Computed properties of Sr2Au3Al4As (P-4m2)

Sr2Au3Al4As was derived from Ba2Au3Sn4As (P-4m2) by replacing Sn by Al, then replacing Ba by Sr.

Method
Structure relaxed by r2SCAN in our DFT code. Relaxed separately: the machine-learned potential PET-OMat-S.

Computing times, on virtual CPUs of a shared AMD EPYC server
Method | k-points | One run
r2SCAN (our DFT code) | 7×7×3 | 52 s on 1 CPU
r2SCAN (VASP) | 7×7×3 | not given
r2SCAN+rVV10 (VASP) | 7×7×3 | not given
TM (VASP) | 7×7×3 | not given
HSE06 (our DFT code) | 7×7×3 | 73 s on 4 CPUs
PET-OMat-S | n/a | under 1 s on 1 CPU
One run is the wall time to compute the 10-atom cell from scratch, at fixed geometry with those k-points, plus any analysis of its bands, orbitals and charges, which differs between methods.

The density of states is a broadened average over interpolated bands, and can be 20% or more from the value at the Fermi level itself.

Structure
The crystal is tetragonal (P-4m2). Its primitive cell in JSON:
{"lattice_angstrom": [[4.5306, 0.0, 0.0], [0.0, 4.5306, 0.0], [0.0, 0.0, 10.3975]], "species": ["As", "Al", "Al", "Al", "Al", "Sr", "Sr", "Au", "Au", "Au"], "fractional": [[0.5, 0.5, 0.0], [0.5, 0.5, 0.5], [0.0, 0.0, 0.5], [0.0, 0.5, 0.8715], [0.5, 0.0, 0.1285], [0.0, 0.5, 0.2467], [0.5, 0.0, 0.7533], [0.0, 0.0, 0.0], [0.0, 0.5, 0.6272], [0.5, 0.0, 0.3728]]}

Properties
Property | r2SCAN | PET-OMat-S
Formation energy (eV/atom) | −0.676 | −0.621
Volume per atom (Å³) | 21.34 | 21.72
Density of states within 0.4 eV of E_F (states/eV per atom) | 0.41 | n/a

It has no band gap in r2SCAN. It has none in HSE06 either.

Stability
At 0 K, PBEsol in our DFT code finds it unstable, with imaginary vibration at the zone centre (down to 36i cm⁻¹).